Relaxed structures: HfB2

One point defect at a time was put into HfB2: B vacancy; Hf vacancy; H interstitial. The perfect cell has 24 atoms. Its lattice was held, and the atoms relaxed.

A neutral B vacancy in HfB2 (P6/mmm), 24-atom cell, relaxed in PBEsol (Quantum ESPRESSO):
{"group": "P-6m2", "cell": {"a": 6.255, "c": 6.901}, "sites": [["B", "1b", 0, 0, 0.5], ["B", "1c", "1/3", "2/3", 0], ["B", "1d", "1/3", "2/3", 0.5], ["B", "3j", 0.3409, 0.1705, 0], ["B", "3j", 0.501, 0.002, 0], ["B", "3k", 0.3334, 0.1667, 0.5], ["B", "3k", 0.5005, 0.0009, 0.5], ["Hf", "2i", "2/3", "1/3", 0.2466], ["Hf", "6n", 0.1668, 0.3336, 0.2469]]}

A neutral Hf vacancy in HfB2 (P6/mmm), 24-atom cell, relaxed in PBEsol (Quantum ESPRESSO):
{"group": "P6/mmm", "cell": {"a": 6.255, "c": 6.901}, "sites": [["B", "4h", "1/3", "2/3", 0.252], ["B", "12o", 0.1662, 0.3324, 0.2494], ["Hf", "1b", 0, 0, 0.5], ["Hf", "3f", 0, 0.5, 0], ["Hf", "3g", 0, 0.5, 0.5]]}

A neutral H interstitial in HfB2 (P6/mmm), 24-atom cell, relaxed in PBEsol (Quantum ESPRESSO):
{"group": "P3m1", "cell": {"a": 6.255, "c": 6.901}, "sites": [["B", "1a", 0, 0, 0.258], ["B", "1a", 0, 0, 0.7445], ["B", "1b", "1/3", "2/3", 0.2517], ["B", "1b", "1/3", "2/3", 0.7499], ["B", "3d", 0.3327, 0.1664, 0.7512], ["B", "3d", 0.3366, 0.1683, 0.255], ["B", "3d", 0.5001, 0.0001, 0.7504], ["B", "3d", 0.5001, 0.0002, 0.2518], ["H", "1a", 0, 0, 0.0529], ["Hf", "1c", "2/3", "1/3", 0.0016], ["Hf", "1c", "2/3", "1/3", 0.502], ["Hf", "3d", 0.1669, 0.3338, 0.5009], ["Hf", "3d", 0.1698, 0.3397, 0.0003]]}
